Relaxed structures: CaGa2

In CaGa2, every Ga atom was replaced by Pd or In. Each began in the structure of CaGa2, and the atoms and the lattice relaxed within its symmetry.

CaGa2 (Fd-3m), relaxed in LDA (Quantum ESPRESSO):
{"group": "Fd-3m", "origin": 2, "cell": {"a": 7.703}, "sites": [["Ca", "8a", 0.125, 0.125, 0.125], ["Ga", "16d", 0, 0, 0.5]]}

CaGa2 (Fd-3m), relaxed in SCAN (GPAW):
{"group": "Fd-3m", "origin": 2, "cell": {"a": 7.875}, "sites": [["Ca", "8a", 0.125, 0.125, 0.125], ["Ga", "16d", 0, 0, 0.5]]}

CaPd2 (Fd-3m), relaxed in r2SCAN (VASP):
{"group": "Fd-3m", "origin": 2, "cell": {"a": 7.68}, "sites": [["Ca", "8a", 0.125, 0.125, 0.125], ["Pd", "16d", 0, 0, 0.5]]}

CaIn2 (Fd-3m), relaxed in r2SCAN (VASP):
{"group": "Fd-3m", "origin": 2, "cell": {"a": 8.652}, "sites": [["Ca", "8a", 0.125, 0.125, 0.125], ["In", "16d", 0, 0, 0.5]]}

CaIn2 (Fd-3m), relaxed in PBEsol (VASP):
{"group": "Fd-3m", "origin": 2, "cell": {"a": 8.575}, "sites": [["Ca", "8a", 0.125, 0.125, 0.125], ["In", "16d", 0, 0, 0.5]]}

CaIn2 (Fd-3m), relaxed in LDA (Quantum ESPRESSO):
{"group": "Fd-3m", "origin": 2, "cell": {"a": 8.437}, "sites": [["Ca", "8a", 0.125, 0.125, 0.125], ["In", "16d", 0, 0, 0.5]]}

CaIn2 (Fd-3m), relaxed in SCAN (GPAW):
{"group": "Fd-3m", "origin": 2, "cell": {"a": 8.579}, "sites": [["Ca", "8a", 0.125, 0.125, 0.125], ["In", "16d", 0, 0, 0.5]]}
